CdMg4Se4Te (Imm2)

CdMg4Se4Te was derived from CdZn4Se4Te (Imm2; itself made from Zn5Se4Te by substitution) by replacing Zn by Mg.

Method
The geometry is from r2SCAN (our DFT code, 500 eV cutoff) under symmetry constraints. Values from the hybrid HSE06 (our DFT code) and PBEsol (our DFT code) follow a separate relaxation.

Computing times, on virtual CPUs of a shared AMD EPYC server
Method | k-points | One run
r2SCAN (our DFT code) | 7×7×7 | 2.7 min on 2 CPUs
PBEsol (our DFT code) | 7×7×7 | 2.7 min on 1 CPU
HSE06 (our DFT code) | 7×7×7 | 81 s on 16 CPUs
One run is the wall time to compute the 10-atom cell from scratch, at fixed geometry with those k-points, plus any analysis of its bands, orbitals and charges, which differs between methods.

Spin-orbit coupling is left out of the properties listed below, though the crystal holds Te.

Structure
data_CdMg4Se4Te
_symmetry_space_group_name_H-M 'Imm2'
_symmetry_Int_Tables_number 44
_cell_length_a 4.315
_cell_length_b 4.315
_cell_length_c 30.145
_cell_angle_alpha 90
_cell_angle_beta 90
_cell_angle_gamma 90
loop_
_atom_site_label
_atom_site_fract_x
_atom_site_fract_y
_atom_site_fract_z
Mg1 0 0 0.8091
Mg2 0 0 0.4046
Mg3 0 0 0.9995
Mg4 0 0 0.5944
Se1 0 0.5 0.3569
Se2 0.5 0 0.4519
Se3 0.5 0 0.0468
Se4 0 0.5 0.1413
Cd1 0 0 0.1932
Te1 0.5 0 0.2522

Properties
Band gap (eV): r2SCAN gives 1.99, HSE06 gives 2.27, PBEsol gives 1.41
Formation energy (eV/atom): r2SCAN gives −1.252, HSE06 gives −1.216, PBEsol gives −1.015
Volume per atom (Å³): r2SCAN gives 28.06, HSE06 gives 28.15, PBEsol gives 27.76
Bulk modulus (GPa): PBEsol gives 46
Harmonic-mean electron mass (m_e): r2SCAN gives 0.200, HSE06 gives 0.189, PBEsol gives 0.161
Harmonic-mean hole mass (m_e): r2SCAN gives 0.62, HSE06 gives 0.60

In r2SCAN the gap is indirect; the valence edge is mainly Te p; the conduction edge is mainly Mg s, Se s and Cd s. Local-orbital PBEsol in the program CP2K has no result, as it failed a test of convergence.

Stability
At 0 K, r2SCAN finds no imaginary vibration at the zone centre.